Crystal record: In3Ga2AlSb6 (Cm)

This crystal was modelled from In3Ga2AlAs6 (Cm; itself made from GaAs by substitution) by replacing As by Sb.

PBE: plane-wave DFT, gave the structure
PET-OMAD-S: machine-learned potential, relaxed for itself

Computing times, on virtual CPUs of a shared Intel Xeon (Granite Rapids) server
Method | k-points | One run
PBE | 7×7×3 | 4.3 min on 2 CPUs
r2SCAN | 7×7×3 | 3.8 min on 2 CPUs
PET-OMAD-S | n/a | under 1 s on 1 CPU
One run is the wall time to compute the 12-atom cell from scratch, at fixed geometry with those k-points, plus any analysis of its bands, orbitals and charges, which differs between methods.

data_In3Ga2AlSb6
_symmetry_space_group_name_H-M 'Cm'
_symmetry_Int_Tables_number 8
_cell_length_a 16.85
_cell_length_b 4.529
_cell_length_c 10.844
_cell_angle_alpha 90
_cell_angle_beta 105.88
_cell_angle_gamma 90
loop_
_atom_site_label
_atom_site_fract_x
_atom_site_fract_y
_atom_site_fract_z
Al1 0.1102 0 0.2276
Ga1 0.3916 0 0.2785
Ga2 0.0543 0 0.6044
Sb1 0.986 0 0.347
Sb2 0.264 0 0.3887
Sb3 0.6458 0 0.6746
Sb4 0.9357 0 0.7289
Sb5 0.3231 0 0.0223
Sb6 0.5978 0 0.0869
In1 0.7765 0 0.5508
In2 0.4474 0 0.8897
In3 0.7196 0 0.9484

Al has 4 Sb at 2.70 to 2.75 Å; In has 4 Sb at 2.83 to 2.89 Å; Ga has 4 Sb at 2.70 to 2.75 Å.

Formation energy (eV/atom): PBE gives −0.120, PET-OMAD-S gives −0.083
Volume per atom (Å³): PBE gives 33.17, PET-OMAD-S gives 31.56
Bulk modulus (GPa): PET-OMAD-S gives 45

It has no band gap in PBE.

At 0 K, PET-OMAD-S finds no imaginary vibration in a supercell of 24 atoms.